Tetragonal NbSe2F from first principles

NbSe2F was derived from NbO2F (Amm2) by replacing O by Se, then relaxing it anew from a structure of space group P4/mmm.

We optimised the atoms and lattice with plane-wave PBEsol in VASP, keeping the symmetry. For comparison we relaxed it with the machine-learned potential SevenNet-l3i5.

Computing times, on virtual CPUs of a shared server
Method | k-points | One run
PBEsol (VASP) | 9×9×8 | 76 s on 1 CPU
r2SCAN (VASP) | 9×9×8 | 4 min on 1 CPU
SevenNet-l3i5 | n/a | under 1 s on 1 CPU
One run is the wall time to compute the 4-atom cell from scratch, at fixed geometry with those k-points, plus any analysis of its bands, orbitals and charges, which differs between methods.

The cell's proportions changed by 30% as it relaxed. A machine-learned potential finds that this structure, once disturbed, distorts and gains at least 103 meV per atom. The density of states is a broadened average over interpolated bands, and can be 20% or more from the value at the Fermi level itself. The Fermi velocity is from interpolated bands, which at times puts it 10 to 20% too low.

Property | PBEsol | SevenNet-l3i5
Formation energy (eV/atom) | −1.124 | −1.084
Volume per atom (Å³) | 24.93 | 26.39
Bulk modulus (GPa) | n/a | 75
Density of states at E_F (states/eV per atom) | 0.39 | n/a
Mean Fermi velocity (10⁵ m/s) | 5.7 | n/a

It has no band gap in PBEsol, and the states at the Fermi level are mainly Nb d and Se p.

At 0 K, SevenNet-l3i5 finds it unstable, with imaginary vibration at the zone centre (down to 94i cm⁻¹). In PBEsol another structure, of space group P212121, lies 17 meV/atom lower.

The crystal is tetragonal (P4/mmm). Its primitive cell in JSON:
{"lattice_angstrom": [[4.9615, 0.0, 0.0], [0.0, 4.9615, 0.0], [0.0, 0.0, 4.0516]], "species": ["Se", "Se", "F", "Nb"], "fractional": [[0.0, 0.5, 0.0], [0.5, 0.0, 0.0], [0.0, 0.0, 0.5], [0.0, 0.0, 0.0]]}